Triclinic Ga3Al5Sb7As from first principles

This crystal was derived from Ga3Al5Sb8 (Cm; itself made from AlSb by substitution) by replacing 12.5% of the Sb by As in an ordered pattern.

The geometry is from r2SCAN (VASP, 450 eV cutoff). Single-point runs followed with the hybrid HSE06 (VASP). Values from PBE (VASP) follow a separate relaxation.

Computing times, on virtual CPUs of a shared server
Method | k-points | One run
r2SCAN (VASP) | 4×4×4 | 6.3 min on 8 CPUs
PBE (VASP) | 4×4×4 | 4.4 min on 4 CPUs
TPSS (VASP) | 4×4×4 | 12 min on 4 CPUs
HSE06 (VASP) | 2×2×2 | 9.2 min on 6 CPUs
One run is the wall time to compute the 16-atom cell from scratch, at fixed geometry with those k-points, plus any analysis of its bands, orbitals and charges, which differs between methods.

The crystal is triclinic (P1). Its primitive cell in POSCAR format:
Ga3Al5Sb7As
1.0
-7.4799 -4.3179 0.0002
-7.4808 4.3195 0.0015
2.4943 -0.0014 -7.049
Al Ga As Sb
5 3 1 7
Direct
0.0093 0.509 0.0068
0.5002 0.9983 0.9997
0.2504 0.2487 0.4988
0.485 0.5096 0.0055
0.749 0.7501 0.4991
0.2461 0.7467 0.4802
0.7515 0.251 0.5071
0.0081 0.9879 0.0039
0.1869 0.6886 0.1242
0.4348 0.9347 0.6212
0.6887 0.1877 0.1273
0.9395 0.4393 0.6292
0.1867 0.1875 0.1237
0.4337 0.4417 0.6244
0.6886 0.6854 0.1238
0.9414 0.9339 0.6251

Band gap (eV): r2SCAN gives 0.65, HSE06 gives 1.05, PBE gives 0.18
Formation energy (eV/atom): r2SCAN gives −0.268, PBE gives −0.183
Volume per atom (Å³): r2SCAN gives 28.46, PBE gives 29.31
Harmonic-mean electron mass (m_e): r2SCAN gives 0.071

In r2SCAN the gap is direct; the valence edge is mainly Sb p; the conduction edge is mainly Ga s and Sb s.

At 0 K, the machine-learned potential PET-OMat-S+D3(BJ) finds no imaginary vibration at the zone centre. Its r2SCAN energy of mixing from Ga3Al5Sb8 and Ga3Al5As8 in the Cm structure is +17 meV/atom.